Relaxed structures: AgCd2InSe4

In AgCd2InSe4, every Cd atom was replaced by Cu, Zn or Hg. Each began in the structure of AgCd2InSe4, and the atoms and the lattice relaxed within its symmetry.

AgCd2InSe4 (I-42m), relaxed in B3PW91 (VASP):
{"group": "I-42m", "cell": {"a": 6.174, "c": 12.106}, "sites": [["Ag", "2a", 0, 0, 0], ["Cd", "4d", 0, 0.5, 0.25], ["In", "2b", 0, 0, 0.5], ["Se", "8i", 0.245, 0.245, 0.6231]]}

AgCu2InSe4 (I-42m), relaxed in PBEsol (our DFT code):
{"group": "I-42m", "cell": {"a": 5.7, "c": 11.375}, "sites": [["Ag", "2a", 0, 0, 0], ["Cu", "4d", 0, 0.5, 0.25], ["In", "2b", 0, 0, 0.5], ["Se", "8i", 0.2454, 0.2454, 0.1413]]}

AgCu2InSe4 (I-42m), relaxed in HSE06 (our DFT code):
{"group": "I-42m", "cell": {"a": 5.851, "c": 11.178}, "sites": [["Ag", "2a", 0, 0, 0], ["Cu", "4d", 0, 0.5, 0.25], ["In", "2b", 0, 0, 0.5], ["Se", "8i", 0.2489, 0.2489, 0.1404]]}

AgZn2InSe4 (I-42m), relaxed in r2SCAN (our DFT code):
{"group": "I-42m", "cell": {"a": 5.864, "c": 11.754}, "sites": [["Ag", "2a", 0, 0, 0], ["In", "2b", 0, 0, 0.5], ["Se", "8i", 0.2479, 0.2479, 0.6353], ["Zn", "4d", 0, 0.5, 0.25]]}

AgHg2InSe4 (I-42m), relaxed in B3PW91 (VASP):
{"group": "I-42m", "cell": {"a": 6.203, "c": 12.155}, "sites": [["Ag", "2a", 0, 0, 0], ["Hg", "4d", 0, 0.5, 0.25], ["In", "2b", 0, 0, 0.5], ["Se", "8i", 0.2458, 0.2458, 0.6216]]}

AgHg2InSe4 (I-42m), relaxed in HSE06 (our DFT code):
{"group": "I-42m", "cell": {"a": 6.172, "c": 12.124}, "sites": [["Ag", "2a", 0, 0, 0], ["Hg", "4d", 0, 0.5, 0.25], ["In", "2b", 0, 0, 0.5], ["Se", "8i", 0.2459, 0.2459, 0.6221]]}

AgCu2InSe4 (I-42m), held on the lattice of AgCd2InSe4, relaxed in r2SCAN (our DFT code):
{"group": "I-42m", "cell": {"a": 6.148, "c": 12.049}, "sites": [["Ag", "2a", 0, 0, 0], ["Cu", "4d", 0, 0.5, 0.25], ["In", "2b", 0, 0, 0.5], ["Se", "8i", 0.2469, 0.2469, 0.6396]]}

AgCu2InSe4 (I-42m), held on the lattice of AgCd2InSe4, relaxed in PBEsol (our DFT code):
{"group": "I-42m", "cell": {"a": 6.078, "c": 12.001}, "sites": [["Ag", "2a", 0, 0, 0], ["Cu", "4d", 0, 0.5, 0.25], ["In", "2b", 0, 0, 0.5], ["Se", "8i", 0.2487, 0.2487, 0.1405]]}

AgCu2InSe4 (I-42m), held on the lattice of AgCd2InSe4, relaxed in HSE06 (our DFT code):
{"group": "I-42m", "cell": {"a": 6.161, "c": 12.073}, "sites": [["Ag", "2a", 0, 0, 0], ["Cu", "4d", 0, 0.5, 0.25], ["In", "2b", 0, 0, 0.5], ["Se", "8i", 0.2453, 0.2453, 0.6377]]}
